Computed properties of Mg2CdZnO4 (Cmmm)

Mg2CdZnO4 was modelled from Cd3ZnO4 (Cmmm) by replacing 66.7% of the Cd by Mg in an ordered pattern.

Method
Structure relaxed by PBEsol in the program VASP. Also run on that structure: the hybrid HSE06 (Quantum ESPRESSO) and PBEsol+U (Quantum ESPRESSO; U = 6.5 eV on Zn 3d with atomic projectors).

Computing times, on virtual CPUs of a shared Intel Xeon server
Method | k-points | One run
PBEsol (VASP) | 5×5×8 | not given
PBEsol+U (Quantum ESPRESSO) | 5×5×8 | 2.9 min on 1 CPU
r2SCAN (Quantum ESPRESSO) | 5×5×8 | 3 min on 6 CPUs
B3PW91 (VASP) | 3×3×5 | not given
HSE06 (Quantum ESPRESSO) | 3×3×5 | 6.2 min on 16 CPUs
One run is the wall time to compute the 8-atom cell from scratch, at fixed geometry with those k-points, plus any analysis of its bands, orbitals and charges, which differs between methods.

The HSE06 k-mesh misses a band edge, which was reached by a step of 0.23 eV along the PBEsol bands.

Structure
{"space_group": "Cmmm (No. 65)", "abc_angstrom": [6.206, 8.781, 3.087], "angles": [90, 90, 90], "sites": [["O", "4h", 0.2701, 0, 0.5], ["O", "4i", 0, 0.257, 0], ["Zn", "2b", 0, 0.5, 0], ["Cd", "2a", 0, 0, 0], ["Mg", "4f", 0.25, 0.25, 0.5]]}

Mg has 6 O at 2.19 to 2.20 Å; Zn has 6 O at 2.10 to 2.13 Å; Cd has 6 O at 2.26 to 2.28 Å.

Properties
Property | Method and value
Band gap (eV) | PBEsol gives 0.86, HSE06 gives 2.39, PBEsol+U gives 1.03
Formation energy (eV/atom) | PBEsol gives −1.960
Volume per atom (Å³) | PBEsol gives 10.51
Bulk modulus (GPa) | PBEsol gives 162
Harmonic-mean electron mass (m_e) | PBEsol gives 0.208, PBEsol+U gives 0.211
Shear modulus (GPa) | PBEsol gives 79

In PBEsol the gap is nearly direct; the valence edge is mainly O p; the conduction edge is mainly O s, Cd s and Zn s.

Stability
At 0 K, PBEsol finds no imaginary vibration at the zone centre. Its PBEsol energy of mixing from Cd3ZnO4 and Mg3ZnO4 in the Cmmm structure is +56 meV/atom.